Relaxed structures: Sn2GeS2Se4

In Sn2GeS2Se4, one Sn atom in 8 (next to 3 S and 3 Se) was replaced by Ga or Bi. All runs used one cell of 36 atoms, in which the atoms and the lattice relaxed.

Sn2GeS2Se4 (P3m1), relaxed in r2SCAN+D3(BJ) (our DFT code):
{"group": "P3m1", "cell": {"a": 3.697, "c": 18.369}, "sites": [["Ge", "1a", 0, 0, 0.6606], ["S", "1c", "2/3", "1/3", 0.2562], ["S", "1c", "2/3", "1/3", 0.5887], ["Se", "1b", "1/3", "2/3", 0.0866], ["Se", "1b", "1/3", "2/3", 0.423], ["Se", "1b", "1/3", "2/3", 0.7392], ["Se", "1c", "2/3", "1/3", 0.911], ["Sn", "1a", 0, 0, 0.3356], ["Sn", "1a", 0, 0, 0.999]]}

Sn2GeS2Se4 (P3m1), relaxed in rVV10 (VASP):
{"group": "P3m1", "cell": {"a": 3.802, "c": 17.999}, "sites": [["Ge", "1a", 0, 0, 0.6592], ["S", "1c", "2/3", "1/3", 0.2547], ["S", "1c", "2/3", "1/3", 0.584], ["Se", "1b", "1/3", "2/3", 0.0899], ["Se", "1b", "1/3", "2/3", 0.4284], ["Se", "1b", "1/3", "2/3", 0.7418], ["Se", "1c", "2/3", "1/3", 0.9063], ["Sn", "1a", 0, 0, 0.3373], ["Sn", "1a", 0, 0, 0.9983]]}

Sn2GeS2Se4 (P3m1), relaxed in LDA (our DFT code):
{"group": "P3m1", "cell": {"a": 3.667, "c": 17.628}, "sites": [["Ge", "1a", 0, 0, 0.3415], ["S", "1b", "1/3", "2/3", 0.4163], ["S", "1b", "1/3", "2/3", 0.7448], ["Se", "1b", "1/3", "2/3", 0.094], ["Se", "1c", "2/3", "1/3", 0.2595], ["Se", "1c", "2/3", "1/3", 0.5703], ["Se", "1c", "2/3", "1/3", 0.9102], ["Sn", "1a", 0, 0, 0.0019], ["Sn", "1a", 0, 0, 0.6615]]}

Sn2GeS2Se4 (P3m1), relaxed in r2SCAN+D3(BJ)-ATM (our DFT code):
{"group": "P3m1", "cell": {"a": 3.701, "c": 18.51}, "sites": [["Ge", "1a", 0, 0, 0.3396], ["S", "1b", "1/3", "2/3", 0.4109], ["S", "1b", "1/3", "2/3", 0.7431], ["Se", "1b", "1/3", "2/3", 0.0882], ["Se", "1c", "2/3", "1/3", 0.2615], ["Se", "1c", "2/3", "1/3", 0.5776], ["Se", "1c", "2/3", "1/3", 0.9139], ["Sn", "1a", 0, 0, 0.0009], ["Sn", "1a", 0, 0, 0.6643]]}

Ga substituting for Sn (next to 3 S and 3 Se) in Sn2GeS2Se4 (P3m1), 1 in 8, relaxed in r2SCAN+D3(BJ) (our DFT code):
{"group": "P3m1", "cell": {"a": 7.327, "c": 18.463}, "sites": [["Ga", "1a", 0, 0, 0.3284], ["Ge", "1a", 0, 0, 0.6603], ["Ge", "3d", 0.5001, 0.0002, 0.6602], ["S", "1c", "2/3", "1/3", 0.2547], ["S", "1c", "2/3", "1/3", 0.5884], ["S", "3d", 0.1631, 0.3262, 0.257], ["S", "3d", 0.1666, 0.3331, 0.5886], ["Se", "1b", "1/3", "2/3", 0.0886], ["Se", "1b", "1/3", "2/3", 0.4238], ["Se", "1b", "1/3", "2/3", 0.7392], ["Se", "1c", "2/3", "1/3", 0.9123], ["Se", "3d", 0.1667, 0.3334, 0.9123], ["Se", "3d", 0.3224, 0.1612, 0.4207], ["Se", "3d", 0.3332, 0.1666, 0.0886], ["Se", "3d", 0.3333, 0.1666, 0.7393], ["Sn", "1a", 0, 0, 0.0005], ["Sn", "3d", 0.0001, 0.5001, 0.0007], ["Sn", "3d", 0.0005, 0.5003, 0.3338]]}

Ga substituting for Sn (next to 3 S and 3 Se) in Sn2GeS2Se4 (P3m1), 1 in 8, relaxed in rVV10 (VASP) (doubtful: it relaxed to a cell whose proportions differ from the given one's by over 8%):
{"group": "P3m1", "cell": {"a": 7.646, "c": 17.316}, "sites": [["Ga", "1a", 0, 0, 0.3388], ["Ge", "1a", 0, 0, 0.6526], ["Ge", "3d", 0.5008, 0.0015, 0.652], ["S", "1c", "2/3", "1/3", 0.258], ["S", "1c", "2/3", "1/3", 0.5733], ["S", "3d", 0.1626, 0.3252, 0.2614], ["S", "3d", 0.1658, 0.3317, 0.5749], ["Se", "1b", "1/3", "2/3", 0.0946], ["Se", "1b", "1/3", "2/3", 0.4379], ["Se", "1b", "1/3", "2/3", 0.7365], ["Se", "1c", "2/3", "1/3", 0.9043], ["Se", "3d", 0.1668, 0.3337, 0.9041], ["Se", "3d", 0.3218, 0.1609, 0.4341], ["Se", "3d", 0.333, 0.1665, 0.0943], ["Se", "3d", 0.3336, 0.1668, 0.7375], ["Sn", "1a", 0, 0, 0.9995], ["Sn", "3d", 0.0002, 0.5001, 0.9998], ["Sn", "3d", 0.5003, 0.0006, 0.3433]]}

Ga substituting for Sn (next to 3 S and 3 Se) in Sn2GeS2Se4 (P3m1), 1 in 8, relaxed in LDA (our DFT code):
{"group": "P3m1", "cell": {"a": 7.255, "c": 17.79}, "sites": [["Ga", "1a", 0, 0, 0.3298], ["Ge", "1a", 0, 0, 0.6583], ["Ge", "3d", 0.5003, 0.0005, 0.6584], ["S", "1c", "2/3", "1/3", 0.2535], ["S", "1c", "2/3", "1/3", 0.5835], ["S", "3d", 0.1627, 0.3254, 0.2559], ["S", "3d", 0.1664, 0.3327, 0.5838], ["Se", "1b", "1/3", "2/3", 0.0922], ["Se", "1b", "1/3", "2/3", 0.4297], ["Se", "1b", "1/3", "2/3", 0.7404], ["Se", "1c", "2/3", "1/3", 0.9081], ["Se", "3d", 0.1667, 0.3333, 0.9079], ["Se", "3d", 0.3184, 0.1592, 0.426], ["Se", "3d", 0.3326, 0.1663, 0.7407], ["Se", "3d", 0.3332, 0.1666, 0.0922], ["Sn", "1a", 0, 0, 0.0001], ["Sn", "3d", 0.0002, 0.5001, 0.0003], ["Sn", "3d", 0.0003, 0.5002, 0.3363]]}

Ga substituting for Sn (next to 3 S and 3 Se) in Sn2GeS2Se4 (P3m1), 1 in 8, relaxed in r2SCAN+D3(BJ)-ATM (our DFT code):
{"group": "P3m1", "cell": {"a": 7.334, "c": 18.613}, "sites": [["Ga", "1a", 0, 0, 0.3284], ["Ge", "1a", 0, 0, 0.6604], ["Ge", "3d", 0.5001, 0.0002, 0.6603], ["S", "1c", "2/3", "1/3", 0.2554], ["S", "1c", "2/3", "1/3", 0.5891], ["S", "3d", 0.1631, 0.3262, 0.2577], ["S", "3d", 0.1666, 0.3332, 0.5892], ["Se", "1b", "1/3", "2/3", 0.0879], ["Se", "1b", "1/3", "2/3", 0.4232], ["Se", "1b", "1/3", "2/3", 0.7386], ["Se", "1c", "2/3", "1/3", 0.913], ["Se", "3d", 0.1667, 0.3334, 0.9129], ["Se", "3d", 0.3225, 0.1612, 0.4202], ["Se", "3d", 0.3332, 0.1666, 0.0878], ["Se", "3d", 0.3333, 0.1666, 0.7387], ["Sn", "1a", 0, 0, 0.0004], ["Sn", "3d", 0.0001, 0.5001, 0.0006], ["Sn", "3d", 0.0006, 0.5003, 0.3339]]}

Bi substituting for Sn (next to 3 S and 3 Se) in Sn2GeS2Se4 (P3m1), 1 in 8, relaxed in r2SCAN+D3(BJ) (our DFT code):
{"group": "P3m1", "cell": {"a": 7.428, "c": 18.34}, "sites": [["Bi", "1a", 0, 0, 0.3362], ["Ge", "1a", 0, 0, 0.6612], ["Ge", "3d", 0.0001, 0.5, 0.6613], ["S", "1c", "2/3", "1/3", 0.2564], ["S", "1c", "2/3", "1/3", 0.5897], ["S", "3d", 0.1666, 0.3332, 0.5895], ["S", "3d", 0.1754, 0.3509, 0.2533], ["Se", "1b", "1/3", "2/3", 0.0856], ["Se", "1b", "1/3", "2/3", 0.4236], ["Se", "1b", "1/3", "2/3", 0.7398], ["Se", "1c", "2/3", "1/3", 0.9105], ["Se", "3d", 0.1666, 0.3332, 0.9104], ["Se", "3d", 0.3331, 0.1666, 0.7398], ["Se", "3d", 0.3333, 0.1667, 0.0858], ["Se", "3d", 0.3473, 0.1737, 0.4258], ["Sn", "1a", 0, 0, 0.9983], ["Sn", "3d", 0, 0.5, 0.9983], ["Sn", "3d", 0.0014, 0.5007, 0.3354]]}

Bi substituting for Sn (next to 3 S and 3 Se) in Sn2GeS2Se4 (P3m1), 1 in 8, relaxed in rVV10 (VASP) (doubtful: it relaxed to a cell whose proportions differ from the given one's by over 8%):
{"group": "P3m1", "cell": {"a": 7.737, "c": 17.11}, "sites": [["Bi", "1a", 0, 0, 0.337], ["Ge", "1a", 0, 0, 0.6608], ["Ge", "3d", 0.5002, 0.0004, 0.6613], ["S", "1c", "2/3", "1/3", 0.2536], ["S", "1c", "2/3", "1/3", 0.5832], ["S", "3d", 0.1661, 0.3321, 0.5833], ["S", "3d", 0.1782, 0.3563, 0.2496], ["Se", "1b", "1/3", "2/3", 0.09], ["Se", "1b", "1/3", "2/3", 0.4357], ["Se", "1b", "1/3", "2/3", 0.7464], ["Se", "1c", "2/3", "1/3", 0.8988], ["Se", "3d", 0.1669, 0.3339, 0.8976], ["Se", "3d", 0.3318, 0.1659, 0.0897], ["Se", "3d", 0.3332, 0.1666, 0.7475], ["Se", "3d", 0.3446, 0.1723, 0.4371], ["Sn", "1a", 0, 0, 0.9939], ["Sn", "3d", 0.0018, 0.5009, 0.339], ["Sn", "3d", 0.5001, 0.0001, 0.9951]]}

Bi substituting for Sn (next to 3 S and 3 Se) in Sn2GeS2Se4 (P3m1), 1 in 8, relaxed in LDA (our DFT code) (doubtful: it relaxed to a cell whose proportions differ from the given one's by over 8%):
{"group": "P3m1", "cell": {"a": 7.446, "c": 16.627}, "sites": [["Bi", "1a", 0, 0, 0.3369], ["Ge", "1a", 0, 0, 0.6614], ["Ge", "3d", 0.5005, 0.0009, 0.6616], ["S", "1c", "2/3", "1/3", 0.2531], ["S", "1c", "2/3", "1/3", 0.5825], ["S", "3d", 0.1653, 0.3307, 0.5832], ["S", "3d", 0.1783, 0.3566, 0.2486], ["Se", "1b", "1/3", "2/3", 0.0908], ["Se", "1b", "1/3", "2/3", 0.4375], ["Se", "1b", "1/3", "2/3", 0.7465], ["Se", "1c", "2/3", "1/3", 0.8972], ["Se", "3d", 0.1673, 0.3345, 0.8958], ["Se", "3d", 0.3312, 0.1656, 0.0895], ["Se", "3d", 0.3322, 0.1661, 0.7482], ["Se", "3d", 0.3436, 0.1718, 0.4391], ["Sn", "1a", 0, 0, 0.9923], ["Sn", "3d", 0.0002, 0.5001, 0.9943], ["Sn", "3d", 0.0012, 0.5006, 0.3402]]}

Bi substituting for Sn (next to 3 S and 3 Se) in Sn2GeS2Se4 (P3m1), 1 in 8, relaxed in r2SCAN+D3(BJ)-ATM (our DFT code):
{"group": "P3m1", "cell": {"a": 7.436, "c": 18.492}, "sites": [["Bi", "1a", 0, 0, 0.3363], ["Ge", "1a", 0, 0, 0.6613], ["Ge", "3d", 0.0001, 0.5, 0.6614], ["S", "1c", "2/3", "1/3", 0.2571], ["S", "1c", "2/3", "1/3", 0.5903], ["S", "3d", 0.1666, 0.3332, 0.5901], ["S", "3d", 0.1755, 0.3509, 0.254], ["Se", "1b", "1/3", "2/3", 0.0849], ["Se", "1b", "1/3", "2/3", 0.4229], ["Se", "1b", "1/3", "2/3", 0.7392], ["Se", "1c", "2/3", "1/3", 0.9112], ["Se", "3d", 0.1666, 0.3332, 0.9111], ["Se", "3d", 0.3331, 0.1666, 0.7393], ["Se", "3d", 0.3334, 0.1667, 0.0851], ["Se", "3d", 0.3474, 0.1737, 0.4251], ["Sn", "1a", 0, 0, 0.9983], ["Sn", "3d", 0, 0.5, 0.9982], ["Sn", "3d", 0.0014, 0.5007, 0.3354]]}
